Relaxed structures: WFeCo2

In WFeCo2, one Fe atom in 8 was replaced by Cu, Zn or Au. All runs used one cell of 32 atoms, in which the atoms and the lattice relaxed.

WFeCo2 (P4/mmm), relaxed in HSEsol:
{"group": "P4/mmm", "cell": {"a": 3.493, "c": 3.566}, "sites": [["Co", "2e", 0, 0.5, 0.5], ["Fe", "1c", 0.5, 0.5, 0], ["W", "1a", 0, 0, 0]]}

Cu substituting for Fe in WFeCo2 (P4/mmm), 1 in 8, relaxed in r2SCAN:
{"group": "I4/mmm", "cell": {"a": 10.035, "c": 7.203}, "sites": [["Co", "16k", 0.1245, 0.3755, 0.25], ["Co", "16m", 0.126, 0.126, 0.2505], ["Cu", "2a", 0, 0, 0], ["Fe", "2b", 0, 0, 0.5], ["Fe", "4c", 0, 0.5, 0], ["Fe", "8h", 0.2497, 0.2497, 0], ["W", "8i", 0, 0.2546, 0], ["W", "8j", 0, 0.2497, 0.5]]}

Cu substituting for Fe in WFeCo2 (P4/mmm), 1 in 8, relaxed in PBEsol:
{"group": "I4/mmm", "cell": {"a": 10.013, "c": 7.178}, "sites": [["Co", "16k", 0.1246, 0.3754, 0.25], ["Co", "16m", 0.126, 0.126, 0.2505], ["Cu", "2a", 0, 0, 0], ["Fe", "2b", 0, 0, 0.5], ["Fe", "4c", 0, 0.5, 0], ["Fe", "8h", 0.2497, 0.2497, 0], ["W", "8i", 0, 0.2547, 0], ["W", "8j", 0, 0.2497, 0.5]]}

Cu substituting for Fe in WFeCo2 (P4/mmm), 1 in 8, relaxed in HSE06:
{"group": "I4/mmm", "cell": {"a": 10.004, "c": 7.154}, "sites": [["Co", "16k", 0.1244, 0.3756, 0.25], ["Co", "16m", 0.1264, 0.1264, 0.252], ["Cu", "2a", 0, 0, 0], ["Fe", "2b", 0, 0, 0.5], ["Fe", "4c", 0, 0.5, 0], ["Fe", "8h", 0.249, 0.249, 0], ["W", "8i", 0, 0.2549, 0], ["W", "8j", 0, 0.2497, 0.5]]}

Zn substituting for Fe in WFeCo2 (P4/mmm), 1 in 8, relaxed in r2SCAN:
{"group": "I4/mmm", "cell": {"a": 10.06, "c": 7.199}, "sites": [["Co", "16k", 0.1245, 0.3755, 0.25], ["Co", "16m", 0.1268, 0.1268, 0.2505], ["Fe", "2b", 0, 0, 0.5], ["Fe", "4c", 0, 0.5, 0], ["Fe", "8h", 0.2494, 0.2494, 0], ["W", "8i", 0, 0.2572, 0], ["W", "8j", 0, 0.2493, 0.5], ["Zn", "2a", 0, 0, 0]]}

Zn substituting for Fe in WFeCo2 (P4/mmm), 1 in 8, relaxed in PBEsol:
{"group": "I4/mmm", "cell": {"a": 10.037, "c": 7.174}, "sites": [["Co", "16k", 0.1246, 0.3754, 0.25], ["Co", "16m", 0.1267, 0.1267, 0.2504], ["Fe", "2b", 0, 0, 0.5], ["Fe", "4c", 0, 0.5, 0], ["Fe", "8h", 0.2495, 0.2495, 0], ["W", "8i", 0, 0.2574, 0], ["W", "8j", 0, 0.2493, 0.5], ["Zn", "2a", 0, 0, 0]]}

Zn substituting for Fe in WFeCo2 (P4/mmm), 1 in 8, relaxed in HSE06:
{"group": "I4/mmm", "cell": {"a": 10.032, "c": 7.147}, "sites": [["Co", "16k", 0.1243, 0.3757, 0.25], ["Co", "16m", 0.1271, 0.1271, 0.2515], ["Fe", "2b", 0, 0, 0.5], ["Fe", "4c", 0, 0.5, 0], ["Fe", "8h", 0.2488, 0.2488, 0], ["W", "8i", 0, 0.2578, 0], ["W", "8j", 0, 0.249, 0.5], ["Zn", "2a", 0, 0, 0]]}

Zn substituting for Fe in WFeCo2 (P4/mmm), 1 in 8, relaxed in HSEsol:
{"group": "I4/mmm", "cell": {"a": 9.949, "c": 7.097}, "sites": [["Co", "16k", 0.1242, 0.3758, 0.25], ["Co", "16m", 0.127, 0.127, 0.2515], ["Fe", "2b", 0, 0, 0.5], ["Fe", "4c", 0, 0.5, 0], ["Fe", "8h", 0.2489, 0.2489, 0], ["W", "8i", 0, 0.2577, 0], ["W", "8j", 0, 0.2492, 0.5], ["Zn", "2a", 0, 0, 0]]}

Au substituting for Fe in WFeCo2 (P4/mmm), 1 in 8, relaxed in r2SCAN:
{"group": "I4/mmm", "cell": {"a": 10.1, "c": 7.229}, "sites": [["Au", "2a", 0, 0, 0], ["Co", "16k", 0.1243, 0.3757, 0.25], ["Co", "16m", 0.1276, 0.1276, 0.254], ["Fe", "2b", 0, 0, 0.5], ["Fe", "4c", 0, 0.5, 0], ["Fe", "8h", 0.2495, 0.2495, 0], ["W", "8i", 0, 0.2615, 0], ["W", "8j", 0, 0.2495, 0.5]]}

Au substituting for Fe in WFeCo2 (P4/mmm), 1 in 8, relaxed in PBEsol:
{"group": "I4/mmm", "cell": {"a": 10.077, "c": 7.201}, "sites": [["Au", "2a", 0, 0, 0], ["Co", "16k", 0.1244, 0.3756, 0.25], ["Co", "16m", 0.1277, 0.1277, 0.2538], ["Fe", "2b", 0, 0, 0.5], ["Fe", "4c", 0, 0.5, 0], ["Fe", "8h", 0.2495, 0.2495, 0], ["W", "8i", 0, 0.2613, 0], ["W", "8j", 0, 0.2496, 0.5]]}

Au substituting for Fe in WFeCo2 (P4/mmm), 1 in 8, relaxed in HSE06:
{"group": "I4/mmm", "cell": {"a": 10.059, "c": 7.187}, "sites": [["Au", "2a", 0, 0, 0], ["Co", "16k", 0.1242, 0.3758, 0.25], ["Co", "16m", 0.1275, 0.1275, 0.2552], ["Fe", "2b", 0, 0, 0.5], ["Fe", "4c", 0, 0.5, 0], ["Fe", "8h", 0.2498, 0.2498, 0], ["W", "8i", 0, 0.262, 0], ["W", "8j", 0, 0.2495, 0.5]]}

Au substituting for Fe in WFeCo2 (P4/mmm), 1 in 8, relaxed in HSEsol:
{"group": "I4/mmm", "cell": {"a": 9.977, "c": 7.137}, "sites": [["Au", "2a", 0, 0, 0], ["Co", "16k", 0.1241, 0.3759, 0.25], ["Co", "16m", 0.1274, 0.1274, 0.255], ["Fe", "2b", 0, 0, 0.5], ["Fe", "4c", 0, 0.5, 0], ["Fe", "8h", 0.2497, 0.2497, 0], ["W", "8i", 0, 0.2619, 0], ["W", "8j", 0, 0.2494, 0.5]]}
